Relaxed structures: Hf2Ni3CuAl2

One point defect at a time was put into Hf2Ni3CuAl2: Al vacancy (next to 6 Ni); Al-on-Ni antisite (next to 3 Al, 4 Hf and 4 Ni); Ni interstitial. The perfect cell has 32 atoms. Its lattice was held, and the atoms relaxed.

A neutral Al vacancy (next to 6 Ni) in Hf2Ni3CuAl2 (P3m1), 32-atom cell, relaxed in r2SCAN:
{"group": "P3m1", "cell": {"a": 8.17, "c": 7.972}, "sites": [["Al", "1b", "1/3", "2/3", 0.2673], ["Al", "3d", 0.333, 0.1665, 0.7563], ["Al", "3d", 0.3331, 0.1665, 0.2725], ["Cu", "1c", "2/3", "1/3", 0.1742], ["Cu", "3d", 0.1665, 0.333, 0.1716], ["Hf", "1a", 0, 0, 0.9964], ["Hf", "1c", "2/3", "1/3", 0.5152], ["Hf", "3d", 0.0036, 0.5018, 0], ["Hf", "3d", 0.1696, 0.3393, 0.5127], ["Ni", "1a", 0, 0, 0.3351], ["Ni", "1a", 0, 0, 0.6672], ["Ni", "1c", "2/3", "1/3", 0.8495], ["Ni", "3d", 0.0005, 0.5002, 0.3394], ["Ni", "3d", 0.1669, 0.3339, 0.8441], ["Ni", "3d", 0.5001, 0.0003, 0.6738]]}

A neutral Al vacancy (next to 6 Ni) in Hf2Ni3CuAl2 (P3m1), 32-atom cell, relaxed in PBEsol:
{"group": "P3m1", "cell": {"a": 8.157, "c": 7.905}, "sites": [["Al", "1b", "1/3", "2/3", 0.2659], ["Al", "3d", 0.333, 0.1665, 0.7566], ["Al", "3d", 0.3331, 0.1665, 0.2717], ["Cu", "1c", "2/3", "1/3", 0.1734], ["Cu", "3d", 0.1663, 0.3326, 0.1713], ["Hf", "1a", 0, 0, 0.9969], ["Hf", "1c", "2/3", "1/3", 0.5152], ["Hf", "3d", 0.0042, 0.5021, 0.0003], ["Hf", "3d", 0.1702, 0.3403, 0.5129], ["Ni", "1a", 0, 0, 0.3365], ["Ni", "1a", 0, 0, 0.6663], ["Ni", "1c", "2/3", "1/3", 0.8498], ["Ni", "3d", 0.0002, 0.5001, 0.3401], ["Ni", "3d", 0.0004, 0.5002, 0.6733], ["Ni", "3d", 0.1674, 0.3348, 0.8443]]}

A neutral Al-on-Ni antisite (next to 3 Al, 4 Hf and 4 Ni) in Hf2Ni3CuAl2 (P3m1), 32-atom cell, relaxed in r2SCAN:
{"group": "P3m1", "cell": {"a": 8.17, "c": 7.972}, "sites": [["Al", "1a", 0, 0, 0.2443], ["Al", "1a", 0, 0, 0.7734], ["Al", "1c", "2/3", "1/3", 0.6568], ["Al", "3d", 0.0107, 0.5054, 0.7646], ["Al", "3d", 0.5011, 0.0022, 0.2772], ["Cu", "1b", "1/3", "2/3", 0.175], ["Cu", "3d", 0.3376, 0.1688, 0.1702], ["Hf", "1b", "1/3", "2/3", 0.513], ["Hf", "1c", "2/3", "1/3", 0.0077], ["Hf", "3d", 0.167, 0.3341, 0.0024], ["Hf", "3d", 0.3031, 0.1515, 0.5055], ["Ni", "1b", "1/3", "2/3", 0.8494], ["Ni", "1c", "2/3", "1/3", 0.3549], ["Ni", "3d", 0.1668, 0.3336, 0.3339], ["Ni", "3d", 0.1668, 0.3336, 0.6752], ["Ni", "3d", 0.3425, 0.1713, 0.8369]]}

A neutral Al-on-Ni antisite (next to 3 Al, 4 Hf and 4 Ni) in Hf2Ni3CuAl2 (P3m1), 32-atom cell, relaxed in PBEsol:
{"group": "P3m1", "cell": {"a": 8.157, "c": 7.905}, "sites": [["Al", "1a", 0, 0, 0.6555], ["Al", "1b", "1/3", "2/3", 0.2438], ["Al", "1b", "1/3", "2/3", 0.7746], ["Al", "3d", 0.3309, 0.1655, 0.2766], ["Al", "3d", 0.3437, 0.1719, 0.765], ["Cu", "1c", "2/3", "1/3", 0.1751], ["Cu", "3d", 0.1648, 0.3295, 0.1691], ["Hf", "1a", 0, 0, 0.0077], ["Hf", "1c", "2/3", "1/3", 0.5133], ["Hf", "3d", 0.1816, 0.3632, 0.5055], ["Hf", "3d", 0.501, 0.002, 0.003], ["Ni", "1a", 0, 0, 0.3533], ["Ni", "1c", "2/3", "1/3", 0.8497], ["Ni", "3d", 0.1625, 0.325, 0.8376], ["Ni", "3d", 0.5001, 0.0001, 0.6747], ["Ni", "3d", 0.5001, 0.0002, 0.335]]}

A neutral Ni interstitial in Hf2Ni3CuAl2 (P3m1), 32-atom cell, relaxed in r2SCAN:
{"group": "P3m1", "cell": {"a": 8.17, "c": 7.972}, "sites": [["Al", "1a", 0, 0, 0.3162], ["Al", "1a", 0, 0, 0.7284], ["Al", "3d", 0.5008, 0.0015, 0.7558], ["Al", "3d", 0.501, 0.0021, 0.2672], ["Cu", "1b", "1/3", "2/3", 0.1792], ["Cu", "3d", 0.3242, 0.1621, 0.1716], ["Hf", "1b", "1/3", "2/3", 0.5091], ["Hf", "1c", "2/3", "1/3", 0.003], ["Hf", "3d", 0.1761, 0.3521, 0.9967], ["Hf", "3d", 0.3442, 0.1721, 0.5135], ["Ni", "1a", 0, 0, 0.0237], ["Ni", "1b", "1/3", "2/3", 0.8323], ["Ni", "1c", "2/3", "1/3", 0.3357], ["Ni", "1c", "2/3", "1/3", 0.6795], ["Ni", "3d", 0.1676, 0.3351, 0.6692], ["Ni", "3d", 0.1682, 0.3365, 0.3386], ["Ni", "3d", 0.328, 0.164, 0.8474]]}

A neutral Ni interstitial in Hf2Ni3CuAl2 (P3m1), 32-atom cell, relaxed in PBEsol:
{"group": "P3m1", "cell": {"a": 8.157, "c": 7.905}, "sites": [["Al", "1a", 0, 0, 0.3177], ["Al", "1a", 0, 0, 0.7256], ["Al", "3d", 0.5008, 0.0017, 0.7565], ["Al", "3d", 0.5011, 0.0023, 0.2663], ["Cu", "1b", "1/3", "2/3", 0.1787], ["Cu", "3d", 0.3237, 0.1619, 0.1709], ["Hf", "1b", "1/3", "2/3", 0.509], ["Hf", "1c", "2/3", "1/3", 0.0034], ["Hf", "3d", 0.1761, 0.3522, 0.9977], ["Hf", "3d", 0.3446, 0.1723, 0.5133], ["Ni", "1a", 0, 0, 0.0226], ["Ni", "1b", "1/3", "2/3", 0.8325], ["Ni", "1c", "2/3", "1/3", 0.3368], ["Ni", "1c", "2/3", "1/3", 0.6791], ["Ni", "3d", 0.1677, 0.3354, 0.6686], ["Ni", "3d", 0.1683, 0.3366, 0.3396], ["Ni", "3d", 0.3277, 0.1639, 0.8479]]}
